Relaxed structures: Ti3Co3Ge2Si

Shear strain was applied to Ti3Co3Ge2Si between [11-20] and [1-100]. The strain is the decrease of the right angle between them, in hundredths of a radian. Only the atoms relaxed in the strained cells.

Ti3Co3Ge2Si (P-6), +1.5% shear strain between [11-20] and [1-100], relaxed in PBEsol (VASP):
{"group": "Pm", "cell": {"a": 5.994, "b": 3.726, "c": 6.033, "beta": 119.35}, "sites": [["Co", "1a", 0.251, 0, 0.0106], ["Co", "1a", 0.7616, 0, 0.7512], ["Co", "1a", 0.9933, 0, 0.2413], ["Ge", "1a", 0.3337, 0, 0.6671], ["Ge", "1b", 0, 0.5, 0.9997], ["Si", "1a", 0.6669, 0, 0.3337], ["Ti", "1b", 0.4367, 0.5, 0.432], ["Ti", "1b", 0.5642, 0.5, 0.0054], ["Ti", "1b", 0.9925, 0.5, 0.5592]]}

Ti3Co3Ge2Si (P-6), +3% shear strain between [11-20] and [1-100], relaxed in PBEsol (VASP):
{"group": "Pm", "cell": {"a": 5.955, "b": 3.726, "c": 6.034, "beta": 118.71}, "sites": [["Co", "1a", 0.2529, 0, 0.0119], ["Co", "1a", 0.7632, 0, 0.7515], ["Co", "1a", 0.9958, 0, 0.2425], ["Ge", "1a", 0.3341, 0, 0.6675], ["Ge", "1b", 0.0001, 0.5, 0.9994], ["Si", "1a", 0.6672, 0, 0.3339], ["Ti", "1b", 0.4338, 0.5, 0.4302], ["Ti", "1b", 0.5621, 0.5, 0.0049], ["Ti", "1b", 0.9909, 0.5, 0.5581]]}

Ti3Co3Ge2Si (P-6), +4.5% shear strain between [11-20] and [1-100], relaxed in PBEsol (VASP):
{"group": "Pm", "cell": {"a": 5.916, "b": 3.726, "c": 6.034, "beta": 118.05}, "sites": [["Co", "1a", 0.2548, 0, 0.0132], ["Co", "1a", 0.7648, 0, 0.7518], ["Co", "1a", 0.9981, 0, 0.2438], ["Ge", "1a", 0.3345, 0, 0.6678], ["Ge", "1b", 0.0001, 0.5, 0.9993], ["Si", "1a", 0.6674, 0, 0.3342], ["Ti", "1b", 0.431, 0.5, 0.4284], ["Ti", "1b", 0.56, 0.5, 0.0045], ["Ti", "1b", 0.9893, 0.5, 0.5572]]}
